Relaxed structures: CsBrF2

Biaxial strain was applied to CsBrF2 in the (0001) plane. Positive strain is tensile. Indices refer to the conventional cell of the ordered crystal (R-3m). The atoms and the rest of the lattice relaxed, so that the only stress is the imposed one.

CsBrF2 (R-3m), relaxed in AM05 (VASP):
{"group": "R-3m", "cell": {"a": 5.864, "c": 10.038}, "sites": [["Br", "3b", 0, 0, 0.5], ["Cs", "3a", 0, 0, 0], ["F", "6c", 0, 0, 0.3039]]}

CsBrF2 (R-3m), relaxed in r2SCAN+D3(BJ) (VASP):
{"group": "R-3m", "cell": {"a": 5.629, "c": 10.044}, "sites": [["Br", "3b", 0, 0, 0.5], ["Cs", "3a", 0, 0, 0], ["F", "6c", 0, 0, 0.3038]]}

CsBrF2 (R-3m), relaxed in MS0 (VASP):
{"group": "R-3m", "cell": {"a": 5.801, "c": 10.064}, "sites": [["Br", "3b", 0, 0, 0.5], ["Cs", "3a", 0, 0, 0], ["F", "6c", 0, 0, 0.3041]]}

CsBrF2 (R-3m), relaxed in vdW-DF-C09 (SIESTA):
{"group": "R-3m", "cell": {"a": 5.536, "c": 10.096}, "sites": [["Br", "3b", 0, 0, 0.5], ["Cs", "3a", 0, 0, 0], ["F", "6c", 0, 0, 0.3014]]}

CsBrF2 (R-3m), -1.5% biaxial strain in the (0001) plane, relaxed in r2SCAN (our DFT code):
{"group": "R-3m", "cell": {"a": 5.614, "c": 10.188}, "sites": [["Br", "3b", 0, 0, 0.5], ["Cs", "3a", 0, 0, 0], ["F", "6c", 0, 0, 0.3067]]}

CsBrF2 (R-3m), -1.5% biaxial strain in the (0001) plane, relaxed in PBEsol (our DFT code):
{"group": "R-3m", "cell": {"a": 5.577, "c": 10.091}, "sites": [["Br", "3b", 0, 0, 0.5], ["Cs", "3a", 0, 0, 0], ["F", "6c", 0, 0, 0.3052]]}

CsBrF2 (R-3m), -1.5% biaxial strain in the (0001) plane, relaxed in AM05 (VASP):
{"group": "R-3m", "cell": {"a": 5.777, "c": 10.133}, "sites": [["Br", "3b", 0, 0, 0.5], ["Cs", "3a", 0, 0, 0], ["F", "6c", 0, 0, 0.3057]]}

CsBrF2 (R-3m), -1.5% biaxial strain in the (0001) plane, relaxed in r2SCAN+D3(BJ) (VASP):
{"group": "R-3m", "cell": {"a": 5.544, "c": 10.141}, "sites": [["Br", "3b", 0, 0, 0.5], ["Cs", "3a", 0, 0, 0], ["F", "6c", 0, 0, 0.3056]]}

CsBrF2 (R-3m), -1.5% biaxial strain in the (0001) plane, relaxed in MS0 (VASP):
{"group": "R-3m", "cell": {"a": 5.713, "c": 10.16}, "sites": [["Br", "3b", 0, 0, 0.5], ["Cs", "3a", 0, 0, 0], ["F", "6c", 0, 0, 0.306]]}

CsBrF2 (R-3m), -1.5% biaxial strain in the (0001) plane, relaxed in vdW-DF-C09 (SIESTA):
{"group": "R-3m", "cell": {"a": 5.453, "c": 10.19}, "sites": [["Br", "3b", 0, 0, 0.5], ["Cs", "3a", 0, 0, 0], ["F", "6c", 0, 0, 0.3032]]}

CsBrF2 (R-3m), -0.75% biaxial strain in the (0001) plane, relaxed in r2SCAN (our DFT code):
{"group": "R-3m", "cell": {"a": 5.657, "c": 10.132}, "sites": [["Br", "3b", 0, 0, 0.5], ["Cs", "3a", 0, 0, 0], ["F", "6c", 0, 0, 0.3057]]}

CsBrF2 (R-3m), -0.75% biaxial strain in the (0001) plane, relaxed in PBEsol (our DFT code):
{"group": "R-3m", "cell": {"a": 5.62, "c": 10.035}, "sites": [["Br", "3b", 0, 0, 0.5], ["Cs", "3a", 0, 0, 0], ["F", "6c", 0, 0, 0.3041]]}

CsBrF2 (R-3m), -0.75% biaxial strain in the (0001) plane, relaxed in AM05 (VASP):
{"group": "R-3m", "cell": {"a": 5.821, "c": 10.082}, "sites": [["Br", "3b", 0, 0, 0.5], ["Cs", "3a", 0, 0, 0], ["F", "6c", 0, 0, 0.3048]]}

CsBrF2 (R-3m), -0.75% biaxial strain in the (0001) plane, relaxed in r2SCAN+D3(BJ) (VASP):
{"group": "R-3m", "cell": {"a": 5.586, "c": 10.09}, "sites": [["Br", "3b", 0, 0, 0.5], ["Cs", "3a", 0, 0, 0], ["F", "6c", 0, 0, 0.3047]]}

CsBrF2 (R-3m), -0.75% biaxial strain in the (0001) plane, relaxed in MS0 (VASP):
{"group": "R-3m", "cell": {"a": 5.756, "c": 10.108}, "sites": [["Br", "3b", 0, 0, 0.5], ["Cs", "3a", 0, 0, 0], ["F", "6c", 0, 0, 0.305]]}

CsBrF2 (R-3m), -0.75% biaxial strain in the (0001) plane, relaxed in vdW-DF-C09 (SIESTA):
{"group": "R-3m", "cell": {"a": 5.494, "c": 10.138}, "sites": [["Br", "3b", 0, 0, 0.5], ["Cs", "3a", 0, 0, 0], ["F", "6c", 0, 0, 0.3022]]}

CsBrF2 (R-3m), +0.75% biaxial strain in the (0001) plane, relaxed in r2SCAN (our DFT code):
{"group": "R-3m", "cell": {"a": 5.742, "c": 10.041}, "sites": [["Br", "3b", 0, 0, 0.5], ["Cs", "3a", 0, 0, 0], ["F", "6c", 0, 0, 0.3039]]}

CsBrF2 (R-3m), +0.75% biaxial strain in the (0001) plane, relaxed in PBEsol (our DFT code):
{"group": "R-3m", "cell": {"a": 5.704, "c": 9.943}, "sites": [["Br", "3b", 0, 0, 0.5], ["Cs", "3a", 0, 0, 0], ["F", "6c", 0, 0, 0.3023]]}

CsBrF2 (R-3m), +0.75% biaxial strain in the (0001) plane, relaxed in AM05 (VASP):
{"group": "R-3m", "cell": {"a": 5.909, "c": 9.997}, "sites": [["Br", "3b", 0, 0, 0.5], ["Cs", "3a", 0, 0, 0], ["F", "6c", 0, 0, 0.3031]]}

CsBrF2 (R-3m), +0.75% biaxial strain in the (0001) plane, relaxed in r2SCAN+D3(BJ) (VASP):
{"group": "R-3m", "cell": {"a": 5.671, "c": 10.007}, "sites": [["Br", "3b", 0, 0, 0.5], ["Cs", "3a", 0, 0, 0], ["F", "6c", 0, 0, 0.303]]}

CsBrF2 (R-3m), +0.75% biaxial strain in the (0001) plane, relaxed in MS0 (VASP):
{"group": "R-3m", "cell": {"a": 5.843, "c": 10.024}, "sites": [["Br", "3b", 0, 0, 0.5], ["Cs", "3a", 0, 0, 0], ["F", "6c", 0, 0, 0.3034]]}

CsBrF2 (R-3m), +0.75% biaxial strain in the (0001) plane, relaxed in vdW-DF-C09 (SIESTA):
{"group": "R-3m", "cell": {"a": 5.577, "c": 10.055}, "sites": [["Br", "3b", 0, 0, 0.5], ["Cs", "3a", 0, 0, 0], ["F", "6c", 0, 0, 0.3005]]}

CsBrF2 (R-3m), +1.5% biaxial strain in the (0001) plane, relaxed in r2SCAN (our DFT code):
{"group": "R-3m", "cell": {"a": 5.785, "c": 10.004}, "sites": [["Br", "3b", 0, 0, 0.5], ["Cs", "3a", 0, 0, 0], ["F", "6c", 0, 0, 0.3032]]}

CsBrF2 (R-3m), +1.5% biaxial strain in the (0001) plane, relaxed in PBEsol (our DFT code):
{"group": "R-3m", "cell": {"a": 5.747, "c": 9.905}, "sites": [["Br", "3b", 0, 0, 0.5], ["Cs", "3a", 0, 0, 0], ["F", "6c", 0, 0, 0.3015]]}

CsBrF2 (R-3m), +1.5% biaxial strain in the (0001) plane, relaxed in AM05 (VASP):
{"group": "R-3m", "cell": {"a": 5.953, "c": 9.961}, "sites": [["Br", "3b", 0, 0, 0.5], ["Cs", "3a", 0, 0, 0], ["F", "6c", 0, 0, 0.3024]]}

CsBrF2 (R-3m), +1.5% biaxial strain in the (0001) plane, relaxed in r2SCAN+D3(BJ) (VASP):
{"group": "R-3m", "cell": {"a": 5.713, "c": 9.972}, "sites": [["Br", "3b", 0, 0, 0.5], ["Cs", "3a", 0, 0, 0], ["F", "6c", 0, 0, 0.3024]]}

CsBrF2 (R-3m), +1.5% biaxial strain in the (0001) plane, relaxed in MS0 (VASP):
{"group": "R-3m", "cell": {"a": 5.887, "c": 9.988}, "sites": [["Br", "3b", 0, 0, 0.5], ["Cs", "3a", 0, 0, 0], ["F", "6c", 0, 0, 0.3027]]}

CsBrF2 (R-3m), +1.5% biaxial strain in the (0001) plane, relaxed in vdW-DF-C09 (SIESTA):
{"group": "R-3m", "cell": {"a": 5.619, "c": 10.013}, "sites": [["Br", "3b", 0, 0, 0.5], ["Cs", "3a", 0, 0, 0], ["F", "6c", 0, 0, 0.2997]]}

CsBrF2 (R-3m), +1.5% biaxial strain in the (0001) plane, other dimensions held, relaxed in r2SCAN (our DFT code):
{"group": "R-3m", "cell": {"a": 5.785, "c": 10.084}, "sites": [["Br", "3b", 0, 0, 0.5], ["Cs", "3a", 0, 0, 0], ["F", "6c", 0, 0, 0.3046]]}

CsBrF2 (R-3m), +1.5% biaxial strain in the (0001) plane, other dimensions held, relaxed in PBEsol (our DFT code):
{"group": "R-3m", "cell": {"a": 5.747, "c": 9.986}, "sites": [["Br", "3b", 0, 0, 0.5], ["Cs", "3a", 0, 0, 0], ["F", "6c", 0, 0, 0.303]]}

CsBrF2 (R-3m), +1.5% biaxial strain in the (0001) plane, other dimensions held, relaxed in AM05 (VASP):
{"group": "R-3m", "cell": {"a": 5.953, "c": 10.038}, "sites": [["Br", "3b", 0, 0, 0.5], ["Cs", "3a", 0, 0, 0], ["F", "6c", 0, 0, 0.3038]]}

CsBrF2 (R-3m), +1.5% biaxial strain in the (0001) plane, other dimensions held, relaxed in r2SCAN+D3(BJ) (VASP):
{"group": "R-3m", "cell": {"a": 5.713, "c": 10.046}, "sites": [["Br", "3b", 0, 0, 0.5], ["Cs", "3a", 0, 0, 0], ["F", "6c", 0, 0, 0.3037]]}

CsBrF2 (R-3m), +1.5% biaxial strain in the (0001) plane, other dimensions held, relaxed in MS0 (VASP):
{"group": "R-3m", "cell": {"a": 5.887, "c": 10.064}, "sites": [["Br", "3b", 0, 0, 0.5], ["Cs", "3a", 0, 0, 0], ["F", "6c", 0, 0, 0.304]]}

CsBrF2 (R-3m), +1.5% biaxial strain in the (0001) plane, other dimensions held, relaxed in vdW-DF-C09 (SIESTA):
{"group": "R-3m", "cell": {"a": 5.619, "c": 10.099}, "sites": [["Br", "3b", 0, 0, 0.5], ["Cs", "3a", 0, 0, 0], ["F", "6c", 0, 0, 0.3013]]}
